Relaxed structures: ZnGeP2

The amount of Cd in ZnGeP2 was varied, by putting it in place of one Ge atom in cells of 32 and 16 atoms. In each cell the atoms and the lattice relaxed.

ZnGeP2 (I-42d), relaxed in r2SCAN+D3(BJ)-ATM:
{"group": "I-42d", "cell": {"a": 5.426, "c": 10.691}, "sites": [["Ge", "4b", 0, 0, 0.5], ["P", "8d", 0.2461, 0.25, 0.625], ["Zn", "4a", 0, 0, 0]]}

Cd substituting for Ge in ZnGeP2 (I-42d), 12.5% Cd, relaxed in r2SCAN:
{"group": "I-4", "cell": {"a": 7.687, "c": 21.826}, "sites": [["Cd", "2d", 0, 0.5, 0.75], ["Ge", "2a", 0, 0, 0], ["Ge", "2b", 0, 0, 0.5], ["Ge", "2c", 0, 0.5, 0.25], ["Ge", "8g", 0.2419, 0.2505, 0.1238], ["P", "8g", 0.0005, 0.2552, 0.0585], ["P", "8g", 0.0007, 0.7628, 0.8186], ["P", "8g", 0.0025, 0.7472, 0.3126], ["P", "8g", 0.0035, 0.2448, 0.5641], ["Zn", "4e", 0, 0, 0.2501], ["Zn", "4f", 0, 0.5, 0.5054], ["Zn", "8g", 0.2451, 0.747, 0.1232]]}

Cd substituting for Ge in ZnGeP2 (I-42d), 12.5% Cd, relaxed in PBEsol:
{"group": "I-4", "cell": {"a": 7.654, "c": 21.746}, "sites": [["Cd", "2d", 0, 0.5, 0.75], ["Ge", "2a", 0, 0, 0], ["Ge", "2b", 0, 0, 0.5], ["Ge", "2c", 0, 0.5, 0.25], ["Ge", "8g", 0.2422, 0.25, 0.1241], ["P", "8g", 0.0003, 0.7435, 0.0586], ["P", "8g", 0.0011, 0.2374, 0.818], ["P", "8g", 0.0015, 0.7484, 0.3125], ["P", "8g", 0.002, 0.2458, 0.5643], ["Zn", "4e", 0, 0, 0.2501], ["Zn", "4f", 0, 0.5, 0.5055], ["Zn", "8g", 0.2446, 0.7466, 0.1233]]}

Cd substituting for Ge in ZnGeP2 (I-42d), 12.5% Cd, relaxed in r2SCAN+D3(BJ)-ATM:
{"group": "I-4", "cell": {"a": 7.656, "c": 21.746}, "sites": [["Cd", "2d", 0, 0.5, 0.75], ["Ge", "2a", 0, 0, 0], ["Ge", "2b", 0, 0, 0.5], ["Ge", "2c", 0, 0.5, 0.25], ["Ge", "8g", 0.2418, 0.2505, 0.1239], ["P", "8g", 0.0004, 0.2555, 0.0585], ["P", "8g", 0.0004, 0.763, 0.8186], ["P", "8g", 0.0024, 0.7473, 0.3126], ["P", "8g", 0.0034, 0.2448, 0.5642], ["Zn", "4e", 0, 0, 0.2502], ["Zn", "4f", 0, 0.5, 0.5055], ["Zn", "8g", 0.245, 0.7468, 0.1232]]}

Cd substituting for Ge in ZnGeP2 (I-42d), 25% Cd, relaxed in r2SCAN:
16
Lattice="2.7144 2.7255 5.5338 -2.7144 -2.7255 5.5338 5.4155 -5.4378 0" pbc="T T T"
P 1.3 -1.445 1.254
P 4.056 -4.068 1.433
Ge 2.704 -5.441 2.784
P 4.077 -6.765 4.164
P 1.332 -4.117 4.164
P 6.707 -3.974 4.225
P 4.131 -1.457 4.225
Zn 2.69 -8.13 5.541
Ge 5.431 -5.367 5.528
Zn 2.718 -2.752 5.541
Ge 5.407 -0.064 5.528
P 1.408 -1.274 6.788
P 4.067 -4.089 6.967
Zn 2.704 -5.441 8.288
Cd -0.003 -2.722 8.285
Zn 2.711 0.003 8.292

Cd substituting for Ge in ZnGeP2 (I-42d), 25% Cd, relaxed in PBEsol:
16
Lattice="2.7047 2.7167 5.5032 -2.7047 -2.7167 5.5032 5.3876 -5.4117 0" pbc="T T T"
P 1.282 -1.429 1.261
P 4.043 -4.047 1.423
Ge 2.688 -5.417 2.769
P 1.321 -4.086 4.143
P -1.332 -1.337 4.143
P 6.688 -3.95 4.192
P 4.098 -1.451 4.192
Zn 2.672 -8.091 5.51
Ge 5.41 -5.347 5.497
Zn 2.705 -2.744 5.51
Ge 5.376 -0.054 5.497
P 1.412 -1.277 6.764
P 4.038 -4.07 6.926
Zn 2.688 -5.417 8.243
Cd -0.005 -2.711 8.232
Zn 2.699 0.005 8.247

Cd substituting for Ge in ZnGeP2 (I-42d), 25% Cd, relaxed in r2SCAN+D3(BJ)-ATM:
16
Lattice="2.7037 2.7149 5.5133 -2.7037 -2.7149 5.5133 5.393 -5.4156 0" pbc="T T T"
P 1.292 -1.439 1.251
P 4.04 -4.052 1.427
Ge 2.693 -5.419 2.774
P 4.06 -6.738 4.149
P 1.325 -4.1 4.149
P 6.681 -3.955 4.208
P 4.112 -1.454 4.208
Zn 2.68 -8.095 5.521
Ge 5.409 -5.345 5.507
Zn 2.706 -2.743 5.521
Ge 5.384 -0.063 5.507
P 1.404 -1.269 6.765
P 4.049 -4.072 6.941
Zn 2.693 -5.419 8.256
Cd -0.004 -2.711 8.254
Zn 2.7 0.004 8.263
